Relaxed structures: MgCdZn4Te6

One point defect at a time was put into MgCdZn4Te6: Te vacancy (site 5 of 6); Te interstitial. The perfect cell has 24 atoms. Its lattice was held, and the atoms relaxed.

A neutral Te vacancy (site 5 of 6) in MgCdZn4Te6 (Pmm2), 24-atom cell, relaxed in r2SCAN (VASP):
23
Lattice="-4.4049 4.4053 0 -4.4049 -4.4053 0 4.4049 0 18.8413" pbc="T T T"
Te -6.573 0.273 1.568
Te -2.243 0.273 1.568
Zn -4.408 0.106 3.142
Zn -0.003 0.201 3.085
Te -4.408 2.354 4.631
Te -4.408 -2.075 4.688
Zn -2.192 -2.118 6.203
Zn -2.22 2.288 6.203
Te -6.602 0.064 7.749
Te -2.215 0.064 7.749
Zn -4.408 0.009 9.318
Zn -0.003 0.004 9.277
Te -0.003 -2.206 10.838
Te -0.003 2.167 10.827
Cd -2.217 -2.35 12.638
Cd -2.195 2.056 12.638
Te -2.376 -0.171 14.466
Te 2.369 -0.171 14.466
Zn -0.003 -0.709 15.289
Zn -0.003 3.732 16.671
Te -0.003 -2.305 17.323
Mg -2.464 -1.888 18.663
Mg 2.458 -1.888 18.663

A neutral Te vacancy (site 5 of 6) in MgCdZn4Te6 (Pmm2), 24-atom cell, relaxed in PBEsol (VASP):
23
Lattice="-4.3717 4.3723 0 -4.3717 -4.3723 0 4.3717 0 18.7219" pbc="T T T"
Te -6.522 0.279 1.549
Te -2.228 0.279 1.549
Zn -4.375 0.105 3.114
Zn -0.003 0.222 3.051
Te -4.375 2.343 4.59
Te -4.375 -2.055 4.669
Zn -2.163 -2.11 6.165
Zn -2.216 2.262 6.165
Te -6.553 0.055 7.71
Te -2.197 0.055 7.71
Zn -0.003 -0.01 9.233
Zn -4.375 -0.015 9.265
Te -0.003 -2.205 10.783
Te -0.003 2.136 10.784
Cd -2.191 -2.326 12.572
Cd -2.187 2.046 12.572
Te -2.375 -0.165 14.39
Te 2.368 -0.165 14.39
Zn -0.003 -0.708 15.216
Zn -0.003 3.738 16.501
Te -0.003 -2.309 17.229
Mg -2.512 -1.863 18.506
Mg -1.866 2.509 18.506

A neutral Te interstitial in MgCdZn4Te6 (Pmm2), 24-atom cell, relaxed in r2SCAN (VASP):
25
Lattice="-4.4049 4.4053 0 -4.4049 -4.4053 0 4.4049 0 18.8413" pbc="T T T"
Mg -2.282 -2.186 0.231
Mg -2.282 2.207 0.231
Te -6.682 0.01 1.831
Te -2.275 0.01 1.848
Zn -4.483 0.01 3.302
Zn -0.063 0.01 3.306
Te -4.492 -2.192 4.739
Te -4.492 2.212 4.739
Zn -2.29 -2.166 6.198
Zn -2.29 2.187 6.198
Te -6.711 0.01 7.59
Te -2.305 0.01 7.673
Zn -4.562 0.01 9.092
Zn -0.06 0.01 9.093
Te -0.097 -2.194 10.526
Te -0.097 2.214 10.526
Cd -2.297 -2.013 12.356
Cd -2.297 2.034 12.356
Te -5.292 0.01 13.643
Te 0.725 0.01 13.631
Te -2.285 0.01 14.392
Zn -4.451 0.01 16.03
Zn -0.11 0.01 16.02
Te -0.079 -2.19 17.423
Te -0.079 2.21 17.423

A neutral Te interstitial in MgCdZn4Te6 (Pmm2), 24-atom cell, relaxed in PBEsol (VASP):
25
Lattice="-4.3717 4.3723 0 -4.3717 -4.3723 0 4.3717 0 18.7219" pbc="T T T"
Mg -2.273 -2.173 0.224
Mg -2.273 2.193 0.224
Te -6.647 0.01 1.839
Te -2.277 0.01 1.853
Zn -4.471 0.01 3.3
Zn -0.083 0.01 3.298
Te -4.458 -2.176 4.726
Te -4.458 2.197 4.726
Zn -2.272 -2.145 6.175
Zn -2.272 2.165 6.175
Te -6.641 0.01 7.549
Te -2.271 0.01 7.649
Zn -4.511 0.01 9.049
Zn -0.028 0.01 9.047
Te -0.084 -2.176 10.477
Te -0.084 2.196 10.477
Cd -2.269 -1.991 12.286
Cd -2.269 2.012 12.286
Te -5.234 0.01 13.491
Te 0.695 0.01 13.492
Te -2.269 0.01 14.298
Zn -4.459 0.01 15.896
Zn -0.078 0.01 15.897
Te -0.087 -2.176 17.285
Te -0.087 2.197 17.285
